Mg2Cd3Se2S3 (Cm)

Mg2Cd3Se2S3 was modelled from Mg2Cd3Se5 (Cm; itself made from CdSe by substitution) by replacing 60% of the Se by S in an ordered pattern.

PBEsol: plane-wave DFT (our DFT code), gave the structure
HSE06: hybrid DFT (our DFT code), at the PBEsol geometry
PET-OMat-S: machine-learned potential, relaxed for itself

Computing times, on virtual CPUs of a shared AMD EPYC server
Method | k-points | One run
PBEsol (our DFT code) | 6×6×6 | 2.5 min on 1 CPU
r2SCAN (our DFT code) | 6×6×6 | 1.9 min on 1 CPU
SCAN+rVV10 (VASP) | 6×6×6 | not given
HSE06 (our DFT code) | 4×4×4 | 2.3 min on 2 CPUs
PET-OMat-S | n/a | under 1 s on 1 CPU
One run is the wall time to compute the 10-atom cell from scratch, at fixed geometry with those k-points, plus any analysis of its bands, orbitals and charges, which differs between methods.

The formation energy's elemental references include the S8 molecule.

The crystal is monoclinic (Cm). Its primitive cell in extended XYZ format, in Å:
10
Lattice="0 -4.1555 0 -6.877 2.0777 0.0162 -1.8547 2.0777 -8.7903" pbc="T T T"
Mg -6.198 0 -3.634
Mg -2.418 0 -5.135
Se -0.62 -2.078 -1.433
Se -3.072 -2.078 -6.476
S -6.864 2.078 -4.783
S -6.217 0 -8.328
S -3.807 0 -3.114
Cd -8.703 0 -8.76
Cd -5.647 2.078 -7.009
Cd -3.222 -2.078 -1.786

Band gap (eV): PBEsol gives 1.41, HSE06 gives 2.52
Formation energy (eV/atom): PBEsol gives −0.900, PET-OMat-S gives −0.919
Volume per atom (Å³): PBEsol gives 25.13, PET-OMat-S gives 26.32
Mean static permittivity: PBEsol gives 8.7
Bulk modulus (GPa): PBEsol gives 55, PET-OMat-S gives 50
Harmonic-mean electron mass (m_e): PBEsol gives 0.155

In PBEsol the gap is direct; the valence edge is mainly Se p and S p. The hybrid RS-DDH in our DFT code has no result, as it needs a permittivity, and no sound one was reached.

At 0 K, PBEsol finds no imaginary vibration at the zone centre.